ZnRhIn2 (P4/mmm)

ZnRhIn2 was derived from IrRhIn2 (P4/mmm) by replacing Ir by Zn.

Method
Structure relaxed by r2SCAN in a DFT program. Relaxed separately: PBEsol.

Computing times, on virtual CPUs of a shared Intel Xeon server
Method | k-points | One run
r2SCAN | 8×8×12 | 64 s on 1 CPU
PBEsol | 8×8×12 | 46 s on 1 CPU
r2SCAN+rVV10+SOC | 8×8×12 | 2.1 min on 1 CPU
PBEsol+DMFT (w2dynamics) | 16×12×12 | not given
One run is the wall time to compute the 4-atom cell from scratch, at fixed geometry with those k-points, plus any analysis of its bands, orbitals and charges, which differs between methods. DMFT's k-points and times are for primitive cells, which can have fewer atoms, and one run covers its bands and all the iterations of its loop.

A machine-learned potential finds that this structure, once disturbed, distorts and gains at least 110 meV per atom. The plasma energy is the unscreened one, from the bands' slopes on the Fermi surface, which was sampled on a fine grid of its own, and not on the k-mesh. It is not the plasmon's energy, which is shifted by transitions between bands. Among metals that have been measured, Drude fits to optical data mostly come within 10% of such values for simple and noble metals. They are up to about 40% lower for transition metals and their compounds, and lower still for strongly correlated ones. The mean over directions is a root mean square. The product ρλ of resistivity and mean free path follows from the Fermi surface alone, which was sampled on a fine grid of its own, and not on the k-mesh. It assumes one mean free path λ for all electrons, and gives neither ρ nor λ by itself. The smaller it is, the less resistivity a thin film's or wire's surfaces add. As a guide to real films it is rough: among metals that have been measured, fits to resistivity against thickness match it for some, and are larger for most, at times tenfold. The mean over directions is a harmonic one.

Structure
The crystal is tetragonal (P4/mmm). Its primitive cell in POSCAR format:
ZnRhIn2
1.0
4.7035 0 0
0 4.7035 0
0 0 3.1608
Rh In Zn
1 2 1
Direct
0 0 0
0 0.5 0.5
0.5 0 0.5
0.5 0.5 0

Properties
Formation energy (eV/atom): r2SCAN gives −0.128, PBEsol gives −0.094
Volume per atom (Å³): r2SCAN gives 17.48, PBEsol gives 17.26
Drude plasma energy (mean over directions), in eV: r2SCAN gives 5.69, PBEsol gives 5.52
Resistivity times mean free path, ρλ (mean over directions), in 10⁻¹⁶ Ω m²: r2SCAN gives 13.3, PBEsol gives 12.9

It has no band gap in r2SCAN, and the states at the Fermi level are mainly Rh d and In p. The hybrid HSE06 in a DFT program has no result, as it relaxes the crystal to another structure. Dynamical mean-field theory (PBEsol+DMFT in w2dynamics; U = 4.5 eV and J = 0.67 eV on Rh d) describes the paramagnet at 600 K. Such results depend on U and J. The paramagnet is a Fermi liquid. It has a mass enhancement of 1.1 and no large unscreened d moment.

Stability
At 0 K, PBEsol finds it unstable, with imaginary vibration at the zone centre (down to 68i cm⁻¹).